Relaxed structures: Ir4Al

The outermost plane of Ir on both faces of a (100) film of Ir4Al was replaced by Co, Cu or Pt. The film has 15 atoms in its cell. They relaxed, at the in-plane lattice that an earlier step gave it.

A (100) film of Ir4Al, about 9 Å thick ({310} on the underlying cubic axes), relaxed in PBEsol (our DFT code):
15
Lattice="3.8432 0 0 0 6.0327 0 0 0 21.3946" pbc="T T F"
Ir 1.922 0.626 6.629
Ir 0 4.942 7.151
Al 1.922 3.025 7.535
Ir 0 1.177 8.37
Ir 1.922 5.378 8.881
Ir 0 3.579 9.465
Ir 1.922 1.82 10.122
Al 0 0 10.697
Ir 1.922 4.213 11.272
Ir 0 2.454 11.93
Ir 1.922 0.654 12.513
Ir 0 4.855 13.024
Al 1.922 3.008 13.86
Ir 0 1.091 14.244
Ir 1.922 5.407 14.766

A (100) film of Ir4Al, about 9 Å thick ({310} on the underlying cubic axes), relaxed in BEEF-vdW (VASP):
15
Lattice="3.8432 0 0 0 6.0327 0 0 0 21.3946" pbc="T T F"
Ir 1.922 0.64 6.499
Ir 0 4.894 7.056
Al 1.922 3.011 7.481
Ir 0 1.187 8.286
Ir 1.922 5.378 8.824
Ir 0 3.584 9.449
Ir 1.922 1.789 10.116
Al 0 0 10.697
Ir 1.922 4.244 11.278
Ir 0 2.448 11.945
Ir 1.922 0.655 12.57
Ir 0 4.846 13.108
Al 1.922 3.022 13.913
Ir 0 1.138 14.338
Ir 1.922 5.393 14.896

A (100) film of Ir4Al, about 9 Å thick ({310} on the underlying cubic axes), with Co for the outermost Ir, spin-polarized, relaxed in PBEsol (our DFT code):
15
Lattice="3.8432 0 0 0 6.0327 0 0 0 21.1542" pbc="T T F"
Co 1.922 0.518 6.628
Ir 0 4.91 7.056
Al 1.922 3.017 7.503
Ir 0 1.221 8.11
Ir 1.922 5.419 8.803
Ir 0 3.621 9.392
Ir 1.922 1.838 9.97
Al 0 0 10.577
Ir 1.922 4.195 11.185
Ir 0 2.411 11.762
Ir 1.922 0.614 12.351
Ir 0 4.811 13.044
Al 1.922 3.016 13.651
Ir 0 1.122 14.099
Co 1.922 5.515 14.526

A (100) film of Ir4Al, about 9 Å thick ({310} on the underlying cubic axes), with Co for the outermost Ir, spin-polarized, relaxed in BEEF-vdW (VASP):
15
Lattice="3.8432 0 0 0 6.0327 0 0 0 21.1542" pbc="T T F"
Co 1.922 0.491 6.468
Ir 0 4.827 6.966
Al 1.922 3.008 7.441
Ir 0 1.246 8
Ir 1.922 5.428 8.756
Ir 0 3.63 9.386
Ir 1.922 1.809 9.954
Al 0 0 10.577
Ir 1.922 4.224 11.2
Ir 0 2.403 11.768
Ir 1.922 0.605 12.398
Ir 0 4.787 13.155
Al 1.922 3.025 13.713
Ir 0 1.206 14.188
Co 1.922 5.542 14.686

A (100) film of Ir4Al, about 9 Å thick ({310} on the underlying cubic axes), with Cu for the outermost Ir, relaxed in PBEsol (our DFT code):
15
Lattice="3.8432 0 0 0 6.0327 0 0 0 21.1542" pbc="T T F"
Cu 1.922 0.522 6.558
Ir 0 4.826 7.083
Al 1.922 3.045 7.493
Ir 0 1.226 8.099
Ir 1.922 5.441 8.835
Ir 0 3.642 9.421
Ir 1.922 1.836 9.952
Al 0 0 10.577
Ir 1.922 4.197 11.203
Ir 0 2.391 11.733
Ir 1.922 0.592 12.319
Ir 0 4.807 13.055
Al 1.922 2.988 13.661
Ir 0 1.207 14.071
Cu 1.922 5.51 14.596

A (100) film of Ir4Al, about 9 Å thick ({310} on the underlying cubic axes), with Cu for the outermost Ir, relaxed in BEEF-vdW (VASP):
15
Lattice="3.8432 0 0 0 6.0327 0 0 0 21.1542" pbc="T T F"
Cu 1.922 0.509 6.384
Ir 0 4.75 6.987
Al 1.922 3.018 7.437
Ir 0 1.246 8.003
Ir 1.922 5.44 8.778
Ir 0 3.643 9.407
Ir 1.922 1.799 9.937
Al 0 0 10.577
Ir 1.922 4.234 11.217
Ir 0 2.389 11.747
Ir 1.922 0.592 12.376
Ir 0 4.786 13.151
Al 1.922 3.014 13.717
Ir 0 1.283 14.167
Cu 1.922 5.524 14.771

A (100) film of Ir4Al, about 9 Å thick ({310} on the underlying cubic axes), with Pt for the outermost Ir, relaxed in PBEsol (our DFT code):
15
Lattice="3.8432 0 0 0 6.0327 0 0 0 21.1542" pbc="T T F"
Pt 1.922 0.713 6.468
Ir 0 4.905 7.041
Al 1.922 3.074 7.419
Ir 0 1.184 8.225
Ir 1.922 5.393 8.798
Ir 0 3.595 9.365
Ir 1.922 1.816 9.989
Al 0 0 10.577
Ir 1.922 4.216 11.165
Ir 0 2.437 11.789
Ir 1.922 0.64 12.357
Ir 0 4.849 12.929
Al 1.922 2.958 13.735
Ir 0 1.128 14.113
Pt 1.922 5.319 14.686

A (100) film of Ir4Al, about 9 Å thick ({310} on the underlying cubic axes), with Pt for the outermost Ir, relaxed in BEEF-vdW (VASP):
15
Lattice="3.8432 0 0 0 6.0327 0 0 0 21.1542" pbc="T T F"
Pt 1.922 0.737 6.308
Ir 0 4.855 6.949
Al 1.922 3.057 7.371
Ir 0 1.2 8.134
Ir 1.922 5.396 8.752
Ir 0 3.604 9.35
Ir 1.922 1.786 9.973
Al 0 0 10.577
Ir 1.922 4.246 11.181
Ir 0 2.429 11.805
Ir 1.922 0.637 12.403
Ir 0 4.832 13.02
Al 1.922 2.975 13.784
Ir 0 1.178 14.205
Pt 1.922 5.296 14.846
